Crystal record: Li5AgCl6 (P-3m1)

The starting structure is that of LiCl (Fm-3m), with 1/6 of the Li replaced by Ag in one ordered arrangement.

Method
Quantum ESPRESSO relaxed the cell in PBEsol, with GBRV 1.5 ultrasoft PBEsol pseudopotentials, cutoffs of 50 Ry for the orbitals and 400 Ry for the density, and Gaussian smearing of 0.02 eV. That geometry also served for the hybrid HSE06@PBE (GPAW). A copy was also relaxed with the machine-learned potential PET-MAD-S 1.6.

Computing times, on virtual CPUs of a shared server
Method | k-points | One run
PBEsol (Quantum ESPRESSO) | 8×8×2 | 2.3 min on 8 CPUs
r2SCAN (VASP) | 8×8×2 | not given
HSE06@PBE (GPAW) | 5×5×1 | not given
PET-MAD-S 1.6 | n/a | under 1 s on 1 CPU
One run is the wall time to compute the 12-atom cell from scratch, at fixed geometry with those k-points, plus any analysis of its bands, orbitals and charges, which differs between methods.

The HSE06@PBE k-mesh misses a band edge, which was reached by a step of 0.08 eV along the PBEsol bands.

Properties
Method | Band gap (eV) | Formation energy (eV/atom) | Volume per atom (Å³) | Bulk modulus (GPa)
PBEsol | 3.25 | −1.635 | 16.96 | n/a
HSE06@PBE | 4.98 | n/a | n/a | n/a
PET-MAD-S 1.6 | n/a | −1.839 | 17.62 | 36

In PBEsol the gap is indirect; the valence edge is mainly Ag d and Cl p.

Stability
At 0 K, PET-MAD-S 1.6 finds no imaginary vibration in a supercell of 48 atoms.

Structure
The crystal is trigonal (P-3m1). Its primitive cell in extended XYZ format, in Å:
12
Lattice="3.1304 1.8074 0 -3.1304 1.8074 0 0 0 17.9885" pbc="T T T"
Li 0 0 0
Li -1.043 1.807 15.081
Li 1.043 1.807 12.174
Li -1.043 1.807 5.814
Li 1.043 1.807 2.908
Cl 1.043 1.807 16.535
Cl 0 0 13.627
Cl -1.043 1.807 10.735
Cl 1.043 1.807 7.254
Cl 0 0 4.361
Cl -1.043 1.807 1.454
Ag 0 0 8.994

Li has 6 Cl at 2.54 Å; Ag has 6 Cl at 2.72 Å.